PtPdCo2 (Fm-3m)

This crystal was built from PtPdNi2 (Fm-3m) by replacing Ni by Co.

VASP relaxed the cell in r2SCAN, with PBE PAW potentials (Co, Pd, Pt), a 450 eV cutoff, Gaussian smearing of 0.1 eV. That geometry also served for the hybrid HSE06 (VASP). A copy was also relaxed with PBEsol (GPAW).

Computing times, on virtual CPUs of a shared Intel Xeon server
Method | k-points | One run
r2SCAN (VASP) | 11×11×11 | not given
PBEsol (GPAW) | 11×11×11 | 2.6 min on 2 CPUs
mBEEF (VASP) | 11×11×11 | not given
SCAN (GPAW) | 11×11×11 | 5.2 min on 8 CPUs
HSE06 (VASP) | 10×10×10 | not given
One run is the wall time to compute the 4-atom cell from scratch, at fixed geometry with those k-points, plus any analysis of its bands, orbitals and charges, which differs between methods. HSE06 (VASP) takes its exact exchange from every second k-point along each axis.

A machine-learned potential finds that this structure, once disturbed, distorts and gains at least 134 meV per atom. r2SCAN tends to overstate a metal's moments. Optical values are for the mean permittivity over polarisations, from direct transitions, broadened by 0.1 eV or more, and lack excitons, local fields and phonons. They have a k-mesh of their own (20×20×20), which can leave them a few per cent off. Free electrons have Gaussian fillings of 0.2 eV here, and an assumed damping of 0.1 eV. In tests on known metals, the reflectance of orange or red light was typically 5 points off, but up to 30 in coloured ones such as copper and gold. HSE06 tends to make a metal's bands too wide and its moments too large, so a GGA is often nearer to measurement. Bulk PtPdCo2 was computed with parallel spins. At its relaxed geometry under PBEsol, the lower of two antiparallel starts ends about 30 meV per magnetic atom higher, and no other order was tried.

The crystal is cubic (Fm-3m). Its primitive cell in fractional coordinates:
a, b, c = 4.27, 4.27, 4.27 Å; α, β, γ = 60°, 60°, 60°
Co 0.25 0.25 0.25
Co 0.75 0.75 0.75
Pd 0 0 0
Pt 0.5 0.5 0.5

Property | Method and value
Spin moment per atom (μB) | r2SCAN gives 1.21, HSE06 gives 1.20, PBEsol gives 1.13
Volume per atom (Å³) | r2SCAN gives 13.76, PBEsol gives 13.03
Reflectance at 589 nm (%) | r2SCAN gives 60.4, PBEsol gives 58.3
Refractive index at 589 nm | r2SCAN gives 2.32, PBEsol gives 2.35

It has no band gap in r2SCAN, and the states at the Fermi level are mainly Co d. It has none in HSE06 either. All-electron LDA in the program Elk has no result, as it failed a test of convergence. PBEsol+DMFT in the program w2dynamics has no result, as its Monte Carlo chains stayed in different states.

At 0 K, PBEsol in the program VASP finds no imaginary vibration at the zone centre, though LDA in the program VASP finds it unstable against strain.